Relaxed structures: In4GaAlP6

A uniaxial stress strained In4GaAlP6 along [100]. Positive strain is tensile. Indices refer to the conventional cell of the ordered crystal (Cm). On the tetragonal axes of the simpler crystal in which Al and Ga aren't told apart, [100] is of the type <101>. The atoms and the rest of the lattice relaxed, so that the only stress is the imposed one.

In4GaAlP6 (Cm), -3% uniaxial strain along [100], relaxed in PBEsol (Quantum ESPRESSO):
{"group": "Cm", "cell": {"a": 17.156, "b": 4.094, "c": 8.179, "beta": 103.27}, "sites": [["Al", "2a", 0.0001, 0, 0.4999], ["Ga", "2a", 0, 0, 0.0002], ["In", "2a", 0.1622, 0.5, 0.8297], ["In", "2a", 0.1624, 0.5, 0.3304], ["In", "2a", 0.3376, 0, 0.1679], ["In", "2a", 0.3379, 0, 0.6688], ["P", "2a", 0.0734, 0.5, 0.5367], ["P", "2a", 0.0742, 0.5, 0.0373], ["P", "2a", 0.2498, 0, 0.8754], ["P", "2a", 0.2501, 0, 0.3758], ["P", "2a", 0.426, 0.5, 0.2136], ["P", "2a", 0.4262, 0.5, 0.7142]]}

In4GaAlP6 (Cm), -1.5% uniaxial strain along [100], relaxed in PBEsol (Quantum ESPRESSO):
{"group": "Cm", "cell": {"a": 17.421, "b": 4.071, "c": 8.138, "beta": 103.24}, "sites": [["Al", "2a", 0.0001, 0, 0.4999], ["Ga", "2a", 0, 0, 0.0002], ["In", "2a", 0.1623, 0.5, 0.8303], ["In", "2a", 0.1625, 0.5, 0.3309], ["In", "2a", 0.3375, 0, 0.1681], ["In", "2a", 0.3377, 0, 0.6689], ["P", "2a", 0.0737, 0.5, 0.5368], ["P", "2a", 0.0743, 0.5, 0.0373], ["P", "2a", 0.2498, 0, 0.8752], ["P", "2a", 0.2501, 0, 0.3755], ["P", "2a", 0.4258, 0.5, 0.2131], ["P", "2a", 0.426, 0.5, 0.7137]]}

In4GaAlP6 (Cm), -1.5% uniaxial strain along [100], relaxed in PBE (CP2K):
{"group": "Cm", "cell": {"a": 17.706, "b": 4.129, "c": 8.252, "beta": 103.21}, "sites": [["Al", "2a", 0, 0, 0.4999], ["Ga", "2a", 0.4998, 0.5, 0.9987], ["In", "2a", 0.1619, 0.5, 0.3315], ["In", "2a", 0.1626, 0.5, 0.832], ["In", "2a", 0.3376, 0, 0.6686], ["In", "2a", 0.3377, 0, 0.1705], ["P", "2a", 0.0735, 0, 0.2868], ["P", "2a", 0.074, 0, 0.7853], ["P", "2a", 0.25, 0.5, 0.1256], ["P", "2a", 0.25, 0.5, 0.6246], ["P", "2a", 0.4254, 0, 0.9626], ["P", "2a", 0.4272, 0, 0.4638]]}

In4GaAlP6 (Cm), +1.5% uniaxial strain along [100], relaxed in PBEsol (Quantum ESPRESSO):
{"group": "Cm", "cell": {"a": 17.952, "b": 4.028, "c": 8.06, "beta": 103.26}, "sites": [["Al", "2a", 0.0001, 0, 0.5001], ["Ga", "2a", 0.4999, 0.5, 0.0002], ["In", "2a", 0.1625, 0.5, 0.8317], ["In", "2a", 0.1627, 0.5, 0.332], ["In", "2a", 0.3374, 0, 0.1685], ["In", "2a", 0.3374, 0, 0.6693], ["P", "2a", 0.0742, 0.5, 0.5369], ["P", "2a", 0.0745, 0.5, 0.0373], ["P", "2a", 0.2499, 0, 0.8745], ["P", "2a", 0.2501, 0, 0.3747], ["P", "2a", 0.4256, 0.5, 0.2123], ["P", "2a", 0.4257, 0.5, 0.7126]]}

In4GaAlP6 (Cm), +1.5% uniaxial strain along [100], relaxed in PBE (CP2K):
{"group": "Cm", "cell": {"a": 18.245, "b": 4.087, "c": 8.178, "beta": 103.26}, "sites": [["Al", "2a", 0.0001, 0, 0.5002], ["Ga", "2a", 0.4999, 0.5, 0.0005], ["In", "2a", 0.1624, 0.5, 0.3323], ["In", "2a", 0.1625, 0.5, 0.8311], ["In", "2a", 0.3374, 0, 0.1688], ["In", "2a", 0.3377, 0, 0.6688], ["P", "2a", 0.0734, 0.5, 0.5365], ["P", "2a", 0.0746, 0.5, 0.0372], ["P", "2a", 0.2499, 0, 0.3747], ["P", "2a", 0.2501, 0, 0.8742], ["P", "2a", 0.4259, 0.5, 0.2139], ["P", "2a", 0.4261, 0.5, 0.7117]]}

In4GaAlP6 (Cm), +3% uniaxial strain along [100], relaxed in PBEsol (Quantum ESPRESSO):
{"group": "Cm", "cell": {"a": 18.217, "b": 4.008, "c": 8.025, "beta": 103.32}, "sites": [["Al", "2a", 0.4999, 0.5, 0.4998], ["Ga", "2a", 0.0001, 0, 0.9999], ["In", "2a", 0.1627, 0.5, 0.8312], ["In", "2a", 0.1627, 0.5, 0.3305], ["In", "2a", 0.3372, 0, 0.6674], ["In", "2a", 0.3375, 0, 0.1676], ["P", "2a", 0.0745, 0, 0.7882], ["P", "2a", 0.0745, 0, 0.288], ["P", "2a", 0.2499, 0.5, 0.6257], ["P", "2a", 0.2501, 0.5, 0.1258], ["P", "2a", 0.4254, 0, 0.9627], ["P", "2a", 0.4256, 0, 0.4632]]}

In4GaAlP6 (Cm), +3% uniaxial strain along [100], relaxed in PBE (CP2K):
{"group": "Cm", "cell": {"a": 18.515, "b": 4.067, "c": 8.144, "beta": 103.33}, "sites": [["Al", "2a", 0.4999, 0.5, 0.4997], ["Ga", "2a", 0.0001, 0, 0.9995], ["In", "2a", 0.1624, 0.5, 0.331], ["In", "2a", 0.1627, 0.5, 0.831], ["In", "2a", 0.3375, 0, 0.1682], ["In", "2a", 0.3375, 0, 0.6671], ["P", "2a", 0.074, 0, 0.2888], ["P", "2a", 0.0742, 0, 0.7865], ["P", "2a", 0.2499, 0.5, 0.1261], ["P", "2a", 0.2501, 0.5, 0.6257], ["P", "2a", 0.4253, 0, 0.9628], ["P", "2a", 0.4264, 0, 0.4635]]}

In4GaAlP6 (Cm), +3% uniaxial strain along [100], other dimensions held, relaxed in PBEsol (Quantum ESPRESSO):
{"group": "Cm", "cell": {"a": 18.217, "b": 4.049, "c": 8.111, "beta": 103.62}, "sites": [["Al", "2a", 0.4999, 0.5, 0.4998], ["Ga", "2a", 0.0001, 0, 0.9999], ["In", "2a", 0.1627, 0.5, 0.8311], ["In", "2a", 0.1627, 0.5, 0.3304], ["In", "2a", 0.3373, 0, 0.6672], ["In", "2a", 0.3374, 0, 0.1675], ["P", "2a", 0.0745, 0, 0.7882], ["P", "2a", 0.0745, 0, 0.2882], ["P", "2a", 0.2499, 0.5, 0.6259], ["P", "2a", 0.2501, 0.5, 0.1259], ["P", "2a", 0.4253, 0, 0.9628], ["P", "2a", 0.4256, 0, 0.4632]]}

In4GaAlP6 (Cm), +3% uniaxial strain along [100], other dimensions held, relaxed in PBE (CP2K):
{"group": "Cm", "cell": {"a": 18.515, "b": 4.107, "c": 8.228, "beta": 103.6}, "sites": [["Al", "2a", 0.0001, 0, 0.5003], ["Ga", "2a", 0.4999, 0.5, 0.0006], ["In", "2a", 0.1625, 0.5, 0.3331], ["In", "2a", 0.1626, 0.5, 0.8319], ["In", "2a", 0.3373, 0, 0.1691], ["In", "2a", 0.3376, 0, 0.669], ["P", "2a", 0.0736, 0.5, 0.5365], ["P", "2a", 0.0748, 0.5, 0.0372], ["P", "2a", 0.2499, 0, 0.3742], ["P", "2a", 0.2501, 0, 0.8737], ["P", "2a", 0.4258, 0.5, 0.2134], ["P", "2a", 0.4259, 0.5, 0.7111]]}
